Computed properties of Sc4MgZn3Sn4 (Imm2)

Sc4MgZn3Sn4 was derived from ScZnSn (P63/mmc) by replacing 25% of the Zn by Cd in an ordered pattern, then replacing Cd by Mg.

The DFT code relaxed the cell in r2SCAN, with the DFT code's soft PAW datasets, plane waves to 500 eV, Gaussian smearing of 0.1 eV. A copy was also relaxed with the hybrid HSE06, PBEsol and the machine-learned potential PET-OMAD-S.

Computing times, on virtual CPUs of a shared AMD EPYC server
Method | k-points | One run
r2SCAN | 7×7×7 | 2.9 min on 1 CPU
PBEsol | 7×7×7 | 2 min on 1 CPU
HSE06 | 7×7×7 | 66 s on 16 CPUs
PET-OMAD-S | n/a | under 1 s on 1 CPU
One run is the wall time to compute the 12-atom cell from scratch, at fixed geometry with those k-points, plus any analysis of its bands, orbitals and charges, which differs between methods.

HSE06 tends to make a metal's bands too wide and its moments too large, so a GGA is often nearer to measurement. The density of states is a broadened average over interpolated bands, and can be 20% or more from the value at the Fermi level itself.

The crystal is orthorhombic, Imm2 (No. 44), with a = 4.615 Å, b = 13.095 Å, c = 8.100 Å. Its sites are Sc 4d (0, 0.3740, 0.010), 4d (0, 0.1270, 0.988); Mg 2b (1/2, 0, 0.166); Zn 2a (0, 0, 0.668), 4d (0, 0.2454, 0.334); Sn 4d (0, 0.2551, 0.666), 2a (0, 0, 0.343), 2b (0, 1/2, 0.329).

Formation energy (eV/atom): r2SCAN gives −0.459, HSE06 gives −0.459, PBEsol gives −0.474, PET-OMAD-S gives −0.472
Volume per atom (Å³): r2SCAN gives 20.40, HSE06 gives 20.53, PBEsol gives 19.86, PET-OMAD-S gives 19.84
Density of states within 0.4 eV of E_F (states/eV per atom): r2SCAN gives 0.42, HSE06 gives 0.36, PBEsol gives 0.44
Highest phonon at Γ (cm⁻¹): r2SCAN gives 319, PBEsol gives 319, PET-OMAD-S gives 319

It has no band gap in r2SCAN, and the states at the Fermi level are mainly Sc d. It has none in HSE06 either.

At 0 K, r2SCAN finds it unstable, with imaginary vibration at the zone centre (down to 32i cm⁻¹).